Relaxed structures from a DFT study of interstitial Mg in WSe2 (P63/mmc)

They can include metastable forms and reference structures, such as a clean host or a free molecule. Learned potentials proposed many of the starting structures, and made any amorphous part.

A periodic cell (MgSe36W18, charge +2), relaxed in r2SCAN+rVV10:
55
Lattice="9.9001 0 0 4.95 8.5737 0 0 0 13.1509" pbc="T T T"
Mg 14.845 8.571 -0.001
Se 1.674 0.973 1.726
Se 4.952 0.961 1.683
Se 8.229 0.977 1.723
Se 3.303 3.816 1.682
Se 6.602 3.817 1.679
Se 9.902 3.821 1.686
Se 4.954 6.644 1.724
Se 8.256 6.673 1.686
Se 11.55 6.673 1.686
W 8.244 4.763 3.348
W 11.551 4.763 3.348
W 9.898 7.626 3.347
W 3.319 1.919 3.354
W 6.576 1.919 3.354
W 9.897 1.922 3.368
W 4.947 4.739 3.355
W 6.611 7.614 3.367
W 13.185 7.616 3.366
Se 1.661 0.963 5.013
Se 4.952 0.958 5.018
Se 8.243 0.963 5.014
Se 3.302 3.815 5.019
Se 6.602 3.816 5.02
Se 9.902 3.824 5.014
Se 4.952 6.663 5.014
Se 8.259 6.67 5.014
Se 11.547 6.671 5.014
Se 3.304 1.903 8.13
Se 6.59 1.904 8.13
Se 9.898 1.911 8.13
Se 4.948 4.75 8.13
Se 8.248 4.758 8.125
Se 11.547 4.758 8.126
Se 6.607 7.611 8.13
Se 9.897 7.615 8.126
Se 13.188 7.61 8.132
W 4.952 0.947 9.797
W 1.665 0.958 9.778
W 8.239 0.96 9.776
W 3.298 3.811 9.796
W 6.605 3.811 9.796
W 9.902 3.834 9.79
W 4.953 6.651 9.776
W 8.273 6.655 9.79
W 11.53 6.654 9.79
Se 9.896 1.928 11.42
Se 6.621 7.599 11.421
Se 13.174 7.601 11.416
Se 3.3 1.901 11.458
Se 6.594 1.901 11.458
Se 4.948 4.753 11.458
Se 8.248 4.757 11.465
Se 11.546 4.757 11.463
Se 9.897 7.613 11.462

A periodic cell (MgSe36W18), relaxed in r2SCAN+rVV10:
55
Lattice="9.9001 0 0 4.95 8.5737 0 0 0 13.1509" pbc="T T T"
Mg 4.952 8.567 0.047
Se 4.961 0.967 1.748
Se 9.903 3.816 1.748
Se 1.687 0.973 1.781
Se 8.232 0.967 1.782
Se 3.322 3.811 1.753
Se 6.592 3.808 1.762
Se 4.951 6.649 1.774
Se 8.255 6.667 1.754
Se 11.545 6.667 1.761
W 3.336 1.921 3.443
W 6.583 1.911 3.447
W 9.903 1.915 3.428
W 11.559 4.739 3.414
W 8.246 4.752 3.417
W 6.607 7.619 3.43
W 9.887 7.641 3.418
W 13.195 7.617 3.435
W 4.951 4.756 3.452
Se 1.661 0.963 5.087
Se 4.958 0.953 5.107
Se 8.258 0.958 5.094
Se 3.311 3.818 5.106
Se 6.601 3.814 5.101
Se 9.905 3.818 5.081
Se 4.958 6.68 5.098
Se 8.258 6.663 5.082
Se 11.539 6.66 5.075
Se 9.896 1.896 8.148
Se 8.254 4.761 8.146
Se 11.542 4.758 8.141
Se 9.896 7.624 8.139
Se 3.316 1.917 8.172
Se 6.596 1.914 8.165
Se 4.95 4.76 8.167
Se 6.596 7.619 8.153
Se 13.193 7.615 8.16
W 4.967 0.936 9.829
W 1.658 0.96 9.813
W 8.248 0.958 9.818
W 3.295 3.837 9.833
W 6.61 3.826 9.831
W 9.903 3.818 9.795
W 4.951 6.661 9.818
W 8.272 6.664 9.799
W 11.518 6.656 9.804
Se 3.31 1.91 11.486
Se 6.599 1.911 11.493
Se 9.904 1.926 11.475
Se 4.951 4.761 11.499
Se 8.264 4.769 11.486
Se 11.531 4.765 11.493
Se 6.624 7.611 11.464
Se 9.893 7.609 11.497
Se 13.166 7.604 11.465

A periodic cell (MgSe36W18, charge +1, atomic moments summing to 0.8 μB), relaxed in r2SCAN+rVV10:
55
Lattice="9.9001 0 0 4.95 8.5737 0 0 0 13.1509" pbc="T T T"
Se 1.681 0.975 1.728
Se 4.955 0.965 1.693
Se 8.227 0.972 1.727
Se 3.311 3.815 1.694
Se 6.595 3.813 1.695
Se 9.901 3.819 1.692
Se 4.95 6.647 1.724
Se 8.253 6.671 1.694
Se 11.546 6.671 1.697
W 3.325 1.921 3.374
W 6.579 1.918 3.377
W 9.899 1.919 3.371
W 4.948 4.747 3.379
W 8.242 4.759 3.355
W 11.553 4.754 3.355
W 6.608 7.619 3.372
W 9.892 7.631 3.356
W 13.187 7.617 3.373
Se 1.66 0.964 5.023
Se 4.954 0.955 5.036
Se 8.249 0.961 5.026
Se 3.303 3.819 5.036
Se 6.602 3.817 5.035
Se 9.901 3.821 5.019
Se 4.953 6.673 5.027
Se 8.256 6.668 5.02
Se 11.541 6.667 5.018
Se 3.308 1.907 8.126
Se 6.593 1.906 8.124
Se 9.897 1.901 8.117
Se 4.949 4.752 8.126
Se 8.248 4.757 8.11
Se 11.546 4.754 8.108
Se 6.6 7.613 8.118
Se 9.895 7.619 8.108
Se 13.19 7.61 8.121
W 4.958 0.942 9.788
W 1.662 0.956 9.771
W 8.242 0.955 9.772
W 3.297 3.82 9.789
W 6.607 3.815 9.789
W 9.901 3.827 9.765
W 4.951 6.655 9.773
W 8.271 6.656 9.768
W 11.524 6.652 9.77
Se 3.304 1.903 11.447
Se 9.9 1.926 11.42
Se 8.255 4.76 11.45
Se 6.622 7.602 11.417
Se 13.168 7.599 11.415
Se 6.596 1.903 11.45
Se 4.949 4.754 11.452
Se 11.539 4.758 11.45
Se 9.895 7.609 11.451
Mg 14.847 8.572 13.148

A periodic cell (MgSe76W38), relaxed in r2SCAN+rVV10:
115
Lattice="-11.5501 -8.5737 0 -13.2001 5.7158 0 -6.6001 0 -13.1509" pbc="T T T"
Se -16.468 -7.603 -11.459
Se -24.755 -4.751 -11.505
Se -21.458 -4.76 -11.501
Se -18.147 -4.765 -11.498
Se -14.834 -4.757 -11.514
Se -26.39 -1.89 -11.5
Se -23.099 -1.898 -11.517
Se -19.797 -1.913 -11.505
Se -16.492 -1.913 -11.51
Se -13.188 -1.898 -11.511
Se -9.894 -1.901 -11.497
Se -21.443 0.945 -11.504
Se -18.15 0.945 -11.502
Se -24.737 0.96 -11.506
Se -14.855 0.96 -11.514
Se -11.555 0.964 -11.51
Se -8.276 0.97 -11.456
Se -19.799 3.782 -11.458
Se -16.5 3.815 -11.498
W -14.846 -0.945 -9.851
W -18.151 -6.656 -9.811
W -14.815 -6.635 -9.809
W -26.404 -3.797 -9.837
W -23.103 -3.794 -9.842
W -19.801 -3.817 -9.837
W -16.484 -3.819 -9.841
W -13.196 -3.806 -9.843
W -21.454 -0.958 -9.843
W -18.143 -0.958 -9.844
W -8.254 -0.954 -9.807
W -24.737 -0.947 -9.84
W -11.543 -0.935 -9.84
W -23.087 1.907 -9.836
W -19.798 1.881 -9.809
W -16.503 1.905 -9.839
W -13.204 1.908 -9.846
W -9.929 1.918 -9.811
W -18.145 4.756 -9.809
Se -16.484 -7.611 -8.156
Se -18.145 -4.75 -8.166
Se -11.543 -4.756 -8.178
Se -21.461 -4.749 -8.163
Se -14.831 -4.742 -8.157
Se -26.379 -1.896 -8.163
Se -23.097 -1.901 -8.17
Se -19.794 -1.908 -8.181
Se -16.488 -1.906 -8.185
Se -13.195 -1.896 -8.184
Se -9.91 -1.907 -8.162
Se -21.452 0.937 -8.164
Se -18.141 0.935 -8.167
Se -14.85 0.954 -8.181
Se -11.568 0.959 -8.162
Se -8.259 0.963 -8.151
Se -16.488 3.804 -8.163
Se -13.203 3.816 -8.183
Se -19.801 3.799 -8.145
Se -18.148 -6.674 -4.968
Se -14.862 -6.662 -4.987
Se -11.55 -6.657 -5.006
Se -23.092 -3.821 -5
Se -19.783 -3.817 -4.989
Se -16.5 -3.812 -4.969
Se -13.209 -3.793 -4.983
Se -9.899 -3.795 -4.987
Se -21.44 -0.951 -4.989
Se -18.155 -0.962 -4.967
Se -14.863 -0.952 -4.966
Se -8.253 -0.957 -4.981
Se -4.971 -0.961 -4.988
Se -11.557 -0.949 -4.97
Se -19.808 1.898 -4.973
Se -16.519 1.885 -4.994
Se -13.206 1.892 -4.985
Se -9.889 1.891 -4.987
Se -14.866 4.753 -4.995
W -13.206 -7.613 -3.341
W -21.422 -4.776 -3.34
W -18.146 -4.765 -3.304
W -14.847 -4.763 -3.311
W -8.264 -4.765 -3.314
W -11.552 -4.739 -3.341
W -23.096 -1.903 -3.344
W -19.808 -1.922 -3.311
W -16.505 -1.912 -3.3
W -13.207 -1.899 -3.306
W -9.896 -1.9 -3.308
W -6.614 -1.911 -3.311
W -18.155 0.948 -3.307
W -8.248 0.936 -3.309
W -4.946 0.939 -3.314
W -14.866 0.961 -3.31
W -11.55 0.959 -3.313
W -16.536 3.777 -3.342
W -13.2 3.798 -3.34
Se -14.851 -6.673 -1.652
Se -11.551 -6.64 -1.692
Se -23.075 -3.828 -1.695
Se -21.457 -0.957 -1.653
Se -4.961 -0.968 -1.65
Se -13.203 1.907 -1.652
Se -9.892 1.902 -1.65
Se -14.883 4.746 -1.692
Se -19.796 -3.821 -1.641
Se -16.496 -3.818 -1.637
Se -13.2 -3.803 -1.648
Se -9.907 -3.803 -1.647
Se -6.614 -3.818 -1.645
Se -18.163 -0.96 -1.64
Se -8.251 -0.96 -1.633
Se -14.858 -0.944 -1.64
Se -11.554 -0.945 -1.645
Se -16.516 1.899 -1.637
Se -6.596 1.893 -1.646
Mg 0 -0.001 0

A periodic cell (MgSe76W38, charge +1, atomic moments summing to 0.8 μB), relaxed in r2SCAN+rVV10:
115
Lattice="-11.5501 -8.5737 0 -13.2001 5.7158 0 -6.6001 0 -13.1509" pbc="T T T"
Se -16.469 -7.599 -11.456
Se -24.756 -4.751 -11.504
Se -21.459 -4.753 -11.501
Se -18.148 -4.76 -11.497
Se -14.835 -4.752 -11.507
Se -26.389 -1.892 -11.501
Se -23.099 -1.899 -11.511
Se -19.798 -1.91 -11.504
Se -16.495 -1.91 -11.508
Se -13.192 -1.894 -11.509
Se -9.897 -1.898 -11.497
Se -21.448 0.946 -11.502
Se -18.149 0.944 -11.502
Se -24.74 0.962 -11.504
Se -14.857 0.961 -11.509
Se -11.56 0.966 -11.505
Se -8.278 0.974 -11.454
Se -19.8 3.781 -11.454
Se -16.5 3.816 -11.497
W -18.15 -6.651 -9.811
W -14.816 -6.64 -9.816
W -26.404 -3.797 -9.837
W -23.103 -3.797 -9.841
W -19.802 -3.814 -9.837
W -16.49 -3.813 -9.839
W -13.194 -3.8 -9.842
W -21.453 -0.955 -9.841
W -18.145 -0.957 -9.843
W -8.259 -0.954 -9.809
W -24.74 -0.946 -9.84
W -14.848 -0.946 -9.848
W -11.546 -0.937 -9.839
W -23.09 1.911 -9.837
W -19.799 1.876 -9.816
W -16.506 1.908 -9.838
W -13.207 1.912 -9.844
W -9.931 1.925 -9.817
W -18.14 4.76 -9.81
Se -16.484 -7.608 -8.16
Se -11.544 -4.754 -8.178
Se -21.46 -4.747 -8.165
Se -18.146 -4.747 -8.165
Se -14.833 -4.742 -8.164
Se -26.381 -1.895 -8.164
Se -23.098 -1.9 -8.173
Se -19.796 -1.905 -8.179
Se -16.491 -1.903 -8.182
Se -13.198 -1.893 -8.181
Se -9.91 -1.903 -8.164
Se -21.453 0.941 -8.165
Se -18.143 0.938 -8.167
Se -14.853 0.955 -8.18
Se -11.568 0.962 -8.166
Se -8.262 0.966 -8.158
Se -19.8 3.799 -8.156
Se -16.49 3.808 -8.164
Se -13.203 3.818 -8.18
Se -18.147 -6.676 -4.971
Se -14.861 -6.666 -4.987
Se -11.551 -6.656 -4.995
Se -23.088 -3.824 -4.993
Se -19.783 -3.82 -4.985
Se -16.498 -3.813 -4.971
Se -13.208 -3.796 -4.984
Se -9.897 -3.799 -4.986
Se -21.44 -0.954 -4.987
Se -18.153 -0.965 -4.97
Se -14.859 -0.954 -4.969
Se -11.554 -0.952 -4.972
Se -8.252 -0.958 -4.978
Se -4.969 -0.963 -4.987
Se -19.806 1.896 -4.973
Se -16.517 1.884 -4.987
Se -13.205 1.89 -4.986
Se -9.89 1.889 -4.986
Se -14.866 4.75 -4.991
W -13.21 -7.617 -3.341
W -21.42 -4.783 -3.334
W -18.143 -4.77 -3.307
W -14.845 -4.765 -3.313
W -8.26 -4.768 -3.314
W -11.552 -4.734 -3.335
W -23.091 -1.904 -3.342
W -19.804 -1.92 -3.312
W -16.502 -1.912 -3.303
W -13.206 -1.901 -3.308
W -9.898 -1.903 -3.31
W -6.61 -1.912 -3.311
W -18.156 0.942 -3.309
W -8.247 0.94 -3.31
W -4.946 0.94 -3.315
W -14.86 0.955 -3.312
W -11.548 0.956 -3.314
W -16.534 3.782 -3.336
W -13.2 3.793 -3.34
Se -14.85 -6.674 -1.654
Se -11.551 -6.639 -1.697
Se -23.072 -3.832 -1.697
Se -21.453 -0.959 -1.654
Se -4.962 -0.966 -1.65
Se -13.203 1.902 -1.654
Se -14.882 4.741 -1.696
Se -19.791 -3.823 -1.646
Se -16.493 -3.819 -1.642
Se -13.202 -3.802 -1.649
Se -9.903 -3.804 -1.649
Se -6.611 -3.82 -1.647
Se -18.159 -0.964 -1.642
Se -8.251 -0.959 -1.64
Se -14.856 -0.948 -1.643
Se -11.552 -0.948 -1.647
Se -16.515 1.894 -1.644
Se -9.892 1.895 -1.65
Se -6.594 1.893 -1.647
Mg 0 0 0

A periodic cell (MgSe76W38, charge +2), relaxed in r2SCAN+rVV10:
115
Lattice="-11.5501 -8.5737 0 -13.2001 5.7158 0 -6.6001 0 -13.1509" pbc="T T T"
Se -16.468 -7.599 -11.457
Se -24.756 -4.754 -11.511
Se -18.147 -4.758 -11.504
Se -21.459 -4.749 -11.51
Se -14.835 -4.747 -11.509
Se -26.384 -1.897 -11.509
Se -23.099 -1.901 -11.515
Se -19.799 -1.91 -11.511
Se -16.496 -1.909 -11.513
Se -13.194 -1.893 -11.513
Se -9.9 -1.9 -11.504
Se -21.452 0.942 -11.509
Se -18.146 0.939 -11.51
Se -24.741 0.961 -11.511
Se -14.858 0.959 -11.513
Se -11.566 0.963 -11.51
Se -8.28 0.975 -11.457
Se -19.799 3.778 -11.456
Se -16.499 3.814 -11.504
W -14.85 -0.948 -9.851
W -18.148 -6.647 -9.816
W -14.815 -6.645 -9.832
W -26.403 -3.801 -9.843
W -23.104 -3.802 -9.847
W -19.802 -3.813 -9.843
W -16.493 -3.811 -9.843
W -13.192 -3.798 -9.848
W -21.451 -0.956 -9.847
W -18.146 -0.959 -9.848
W -8.264 -0.957 -9.816
W -24.742 -0.947 -9.847
W -11.548 -0.941 -9.844
W -23.093 1.91 -9.843
W -19.799 1.869 -9.832
W -16.507 1.907 -9.844
W -13.21 1.912 -9.848
W -9.933 1.928 -9.832
W -18.134 4.758 -9.816
Se -16.481 -7.607 -8.171
Se -11.545 -4.756 -8.183
Se -21.459 -4.748 -8.174
Se -18.146 -4.748 -8.169
Se -14.834 -4.746 -8.175
Se -26.383 -1.896 -8.173
Se -23.098 -1.901 -8.181
Se -19.798 -1.906 -8.183
Se -16.493 -1.904 -8.184
Se -13.199 -1.894 -8.184
Se -9.909 -1.905 -8.169
Se -21.452 0.942 -8.174
Se -18.145 0.938 -8.174
Se -14.854 0.954 -8.184
Se -11.566 0.963 -8.175
Se -8.265 0.967 -8.171
Se -19.799 3.794 -8.171
Se -16.49 3.807 -8.169
Se -13.202 3.817 -8.183
Se -18.148 -6.675 -4.968
Se -14.86 -6.665 -4.982
Se -11.551 -6.652 -4.981
Se -23.085 -3.825 -4.98
Se -19.784 -3.821 -4.976
Se -16.496 -3.812 -4.967
Se -13.205 -3.796 -4.977
Se -9.898 -3.8 -4.977
Se -21.441 -0.954 -4.982
Se -18.152 -0.964 -4.967
Se -14.857 -0.954 -4.967
Se -11.552 -0.952 -4.968
Se -8.252 -0.957 -4.971
Se -4.968 -0.962 -4.978
Se -19.806 1.898 -4.968
Se -16.516 1.888 -4.976
Se -13.204 1.889 -4.982
Se -9.891 1.89 -4.977
Se -14.869 4.749 -4.98
W -13.216 -7.616 -3.335
W -21.418 -4.786 -3.319
W -18.14 -4.77 -3.303
W -14.844 -4.765 -3.308
W -8.258 -4.768 -3.308
W -11.551 -4.728 -3.319
W -23.086 -1.901 -3.336
W -19.802 -1.917 -3.307
W -16.501 -1.91 -3.301
W -13.204 -1.899 -3.303
W -9.899 -1.902 -3.304
W -6.608 -1.911 -3.304
W -18.159 0.94 -3.303
W -8.247 0.944 -3.304
W -4.947 0.943 -3.309
W -14.857 0.953 -3.308
W -11.549 0.955 -3.308
W -16.535 3.787 -3.319
W -13.202 3.789 -3.336
Se -11.551 -6.636 -1.695
Se -23.071 -3.833 -1.695
Se -14.882 4.741 -1.694
Se -14.851 -6.672 -1.648
Se -19.785 -3.821 -1.641
Se -16.493 -3.817 -1.638
Se -13.205 -3.797 -1.641
Se -9.898 -3.8 -1.642
Se -6.609 -3.819 -1.641
Se -21.451 -0.958 -1.648
Se -18.157 -0.965 -1.638
Se -8.252 -0.957 -1.636
Se -4.966 -0.961 -1.642
Se -14.855 -0.949 -1.638
Se -11.551 -0.948 -1.641
Se -16.515 1.889 -1.642
Se -13.203 1.9 -1.648
Se -9.891 1.891 -1.641
Se -6.594 1.896 -1.641
Mg -0.001 -0.001 0

A periodic cell (MgSe36W18, charge +2), relaxed in HSE06:
55
Lattice="9.9001 0 0 4.95 8.5737 0 0 0 13.1509" pbc="T T T"
Se 1.672 0.971 1.732
Se 4.952 0.96 1.692
Se 8.231 0.974 1.729
Se 3.303 3.816 1.691
Se 6.603 3.817 1.688
Se 9.902 3.821 1.695
Se 4.954 6.647 1.73
Se 8.255 6.673 1.695
Se 11.55 6.673 1.695
W 3.316 1.917 3.349
W 6.576 1.918 3.349
W 4.947 4.74 3.35
W 8.243 4.762 3.345
W 11.55 4.762 3.344
W 9.897 7.625 3.344
W 9.896 1.921 3.362
W 6.609 7.614 3.362
W 13.185 7.615 3.36
Se 1.661 0.963 4.997
Se 4.952 0.959 5.003
Se 8.243 0.963 4.998
Se 3.303 3.815 5.004
Se 6.602 3.815 5.005
Se 9.902 3.823 5
Se 4.952 6.663 4.998
Se 8.259 6.67 5
Se 11.547 6.671 4.999
Se 3.303 1.903 8.145
Se 6.591 1.904 8.144
Se 9.898 1.911 8.146
Se 4.947 4.75 8.144
Se 8.248 4.758 8.14
Se 11.546 4.758 8.14
Se 6.607 7.611 8.146
Se 9.897 7.614 8.141
Se 13.188 7.61 8.148
W 4.953 0.949 9.8
W 1.665 0.959 9.784
W 8.241 0.96 9.782
W 3.3 3.812 9.8
W 6.606 3.812 9.8
W 9.903 3.833 9.795
W 4.954 6.653 9.782
W 8.273 6.656 9.795
W 11.533 6.656 9.796
Se 3.3 1.901 11.449
Se 6.594 1.901 11.449
Se 9.896 1.926 11.415
Se 4.948 4.753 11.449
Se 6.619 7.601 11.415
Se 13.177 7.603 11.411
Se 8.247 4.757 11.456
Se 11.546 4.757 11.453
Se 9.897 7.613 11.452
Mg 14.846 8.572 13.149

A periodic cell (MgSe36W18, charge +1, net moment 1 μB), relaxed in HSE06:
55
Lattice="9.9001 0 0 4.95 8.5737 0 0 0 13.1509" pbc="T T T"
Se 1.68 0.974 1.736
Se 4.955 0.965 1.704
Se 8.228 0.971 1.734
Se 3.311 3.815 1.705
Se 6.595 3.813 1.706
Se 9.901 3.819 1.703
Se 4.95 6.648 1.731
Se 8.253 6.671 1.705
Se 11.546 6.671 1.708
W 3.323 1.92 3.372
W 6.579 1.917 3.374
W 9.897 1.916 3.366
W 4.948 4.747 3.376
W 8.242 4.758 3.354
W 11.551 4.754 3.353
W 6.605 7.618 3.367
W 9.891 7.63 3.355
W 13.188 7.617 3.369
Se 1.659 0.963 5.009
Se 4.954 0.955 5.022
Se 8.249 0.961 5.013
Se 3.304 3.819 5.022
Se 6.601 3.816 5.021
Se 9.901 3.821 5.006
Se 4.953 6.673 5.015
Se 8.256 6.668 5.007
Se 11.542 6.667 5.005
Se 3.308 1.907 8.139
Se 6.594 1.906 8.137
Se 9.896 1.901 8.129
Se 4.948 4.753 8.138
Se 8.249 4.758 8.123
Se 11.545 4.755 8.122
Se 6.6 7.613 8.131
Se 9.895 7.618 8.122
Se 13.19 7.61 8.135
W 4.959 0.944 9.789
W 1.662 0.956 9.775
W 8.245 0.956 9.777
W 3.299 3.82 9.791
W 6.608 3.815 9.79
W 9.902 3.826 9.768
W 4.953 6.657 9.778
W 8.27 6.657 9.77
W 11.527 6.654 9.773
Se 3.304 1.903 11.436
Se 6.596 1.903 11.44
Se 9.9 1.925 11.413
Se 4.949 4.754 11.442
Se 8.255 4.761 11.438
Se 11.538 4.758 11.439
Se 6.621 7.603 11.41
Se 9.894 7.609 11.44
Se 13.17 7.6 11.408
Mg 14.848 8.573 13.148

A periodic cell (MgSe36W18), relaxed in HSE06:
55
Lattice="9.9001 0 0 4.95 8.5737 0 0 0 13.1509" pbc="T T T"
Mg 4.952 8.569 0.048
Se 1.686 0.972 1.789
Se 4.961 0.968 1.762
Se 8.232 0.966 1.79
Se 3.323 3.811 1.767
Se 6.59 3.807 1.774
Se 9.903 3.816 1.761
Se 4.95 6.65 1.783
Se 8.255 6.667 1.767
Se 11.545 6.667 1.774
W 3.333 1.919 3.441
W 6.583 1.91 3.445
W 9.902 1.912 3.423
W 11.558 4.739 3.413
W 4.95 4.757 3.449
W 8.243 4.75 3.415
W 6.603 7.62 3.424
W 9.887 7.639 3.417
W 13.197 7.618 3.429
Se 1.661 0.962 5.071
Se 4.959 0.953 5.091
Se 8.259 0.958 5.078
Se 3.312 3.818 5.089
Se 6.6 3.813 5.084
Se 9.905 3.817 5.062
Se 4.958 6.681 5.082
Se 8.257 6.664 5.064
Se 11.54 6.661 5.059
Se 3.315 1.916 8.187
Se 6.597 1.913 8.182
Se 9.896 1.895 8.164
Se 4.95 4.761 8.184
Se 8.255 4.763 8.163
Se 11.542 4.758 8.158
Se 6.595 7.619 8.169
Se 9.895 7.624 8.155
Se 13.193 7.614 8.176
W 4.968 0.938 9.83
W 1.657 0.959 9.818
W 8.252 0.957 9.823
W 3.296 3.838 9.834
W 6.611 3.827 9.832
W 9.904 3.818 9.798
W 4.952 6.665 9.824
W 8.271 6.666 9.801
W 11.521 6.657 9.805
Se 3.31 1.91 11.473
Se 6.599 1.911 11.48
Se 9.904 1.925 11.466
Se 4.951 4.761 11.486
Se 8.265 4.769 11.473
Se 11.531 4.765 11.48
Se 6.623 7.612 11.456
Se 9.893 7.609 11.484
Se 13.167 7.605 11.457

A periodic cell (MgSe36W18, charge +2), relaxed in DD-RSH-CAM:
55
Lattice="9.9001 0 0 4.95 8.5737 0 0 0 13.1509" pbc="T T T"
Se 1.673 0.971 1.731
Se 4.953 0.961 1.688
Se 8.231 0.975 1.728
Se 3.304 3.816 1.688
Se 6.603 3.817 1.685
Se 9.903 3.821 1.692
Se 4.954 6.646 1.728
Se 8.256 6.673 1.692
Se 11.55 6.673 1.692
W 3.317 1.917 3.349
W 8.243 4.762 3.345
W 11.55 4.762 3.345
W 9.897 7.625 3.344
W 6.576 1.918 3.35
W 9.896 1.921 3.363
W 4.947 4.739 3.35
W 6.609 7.613 3.363
W 13.185 7.615 3.361
Se 1.662 0.964 5.002
Se 4.953 0.96 5.008
Se 8.243 0.963 5.003
Se 3.304 3.815 5.009
Se 6.602 3.815 5.01
Se 9.903 3.824 5.005
Se 4.952 6.663 5.003
Se 8.259 6.67 5.005
Se 11.547 6.671 5.004
Se 3.303 1.903 8.14
Se 6.59 1.904 8.139
Se 9.898 1.911 8.141
Se 4.947 4.75 8.139
Se 8.248 4.758 8.135
Se 11.546 4.758 8.135
Se 6.607 7.61 8.141
Se 9.897 7.614 8.136
Se 13.188 7.61 8.142
W 4.953 0.948 9.8
W 1.665 0.959 9.783
W 8.241 0.961 9.781
W 3.3 3.812 9.8
W 6.606 3.812 9.799
W 9.903 3.834 9.794
W 4.954 6.653 9.781
W 8.273 6.656 9.794
W 11.532 6.656 9.795
Se 9.896 1.926 11.416
Se 6.619 7.6 11.417
Se 13.177 7.602 11.412
Se 3.3 1.9 11.452
Se 6.594 1.901 11.452
Se 4.947 4.752 11.452
Se 8.247 4.756 11.46
Se 11.546 4.757 11.457
Se 9.897 7.613 11.456
Mg 14.846 8.572 13.149

A periodic cell (MgSe36W18, charge +1, net moment 1 μB), relaxed in DD-RSH-CAM:
55
Lattice="9.9001 0 0 4.95 8.5737 0 0 0 13.1509" pbc="T T T"
Se 1.68 0.974 1.737
Se 4.954 0.964 1.702
Se 8.227 0.972 1.736
Se 3.31 3.815 1.703
Se 6.594 3.813 1.704
Se 9.9 3.819 1.701
Se 4.949 6.646 1.733
Se 8.253 6.67 1.703
Se 11.545 6.67 1.706
W 3.326 1.922 3.374
W 6.58 1.919 3.377
W 9.9 1.919 3.371
W 4.949 4.747 3.379
W 8.243 4.76 3.355
W 11.554 4.755 3.355
W 6.609 7.62 3.372
W 9.893 7.632 3.356
W 13.188 7.618 3.373
Se 1.659 0.963 5.014
Se 4.953 0.954 5.027
Se 8.249 0.96 5.017
Se 3.302 3.818 5.027
Se 6.601 3.816 5.026
Se 9.9 3.821 5.01
Se 4.952 6.672 5.018
Se 8.255 6.667 5.011
Se 11.54 6.666 5.009
Se 3.309 1.908 8.136
Se 6.594 1.907 8.133
Se 9.897 1.902 8.126
Se 4.949 4.753 8.135
Se 8.249 4.758 8.119
Se 11.547 4.755 8.117
Se 6.601 7.613 8.127
Se 9.896 7.62 8.118
Se 13.191 7.611 8.13
W 4.957 0.942 9.788
W 1.661 0.956 9.771
W 8.241 0.955 9.772
W 3.296 3.819 9.789
W 6.606 3.814 9.789
W 9.9 3.826 9.765
W 4.95 6.654 9.773
W 8.27 6.655 9.768
W 11.523 6.651 9.77
Se 3.305 1.903 11.438
Se 6.597 1.903 11.441
Se 9.901 1.927 11.411
Se 4.95 4.755 11.443
Se 8.255 4.761 11.441
Se 11.54 4.759 11.441
Se 6.623 7.603 11.408
Se 9.895 7.609 11.442
Se 13.169 7.6 11.406
Mg 14.847 8.572 13.148

A periodic cell (MgSe36W18), relaxed in DD-RSH-CAM:
55
Lattice="9.9001 0 0 4.95 8.5737 0 0 0 13.1509" pbc="T T T"
Mg 4.952 8.567 0.047
Se 1.686 0.973 1.79
Se 4.96 0.967 1.758
Se 8.231 0.966 1.791
Se 3.322 3.811 1.762
Se 6.591 3.807 1.771
Se 9.902 3.815 1.757
Se 4.95 6.648 1.784
Se 8.255 6.666 1.763
Se 11.544 6.666 1.77
W 3.337 1.922 3.442
W 6.584 1.912 3.447
W 9.904 1.916 3.428
W 11.56 4.739 3.414
W 8.247 4.752 3.416
W 6.608 7.62 3.43
W 9.888 7.642 3.418
W 13.196 7.618 3.434
W 4.952 4.757 3.452
Se 1.66 0.962 5.078
Se 4.957 0.952 5.098
Se 8.257 0.957 5.085
Se 3.31 3.817 5.097
Se 6.601 3.813 5.091
Se 9.904 3.817 5.072
Se 4.957 6.679 5.089
Se 8.257 6.663 5.073
Se 11.538 6.659 5.066
Se 9.897 7.625 8.149
Se 3.317 1.918 8.181
Se 6.597 1.915 8.174
Se 9.897 1.896 8.157
Se 4.951 4.76 8.176
Se 8.255 4.762 8.155
Se 11.543 4.758 8.15
Se 6.597 7.62 8.162
Se 13.194 7.615 8.169
W 4.966 0.936 9.829
W 1.657 0.959 9.813
W 8.247 0.957 9.818
W 3.294 3.837 9.833
W 6.609 3.825 9.831
W 9.902 3.818 9.795
W 4.95 6.661 9.818
W 8.271 6.664 9.799
W 11.517 6.655 9.804
Se 3.31 1.911 11.476
Se 6.6 1.911 11.484
Se 9.905 1.926 11.466
Se 4.952 4.762 11.49
Se 8.264 4.769 11.476
Se 11.532 4.765 11.484
Se 6.625 7.612 11.454
Se 9.894 7.61 11.488
Se 13.166 7.605 11.456
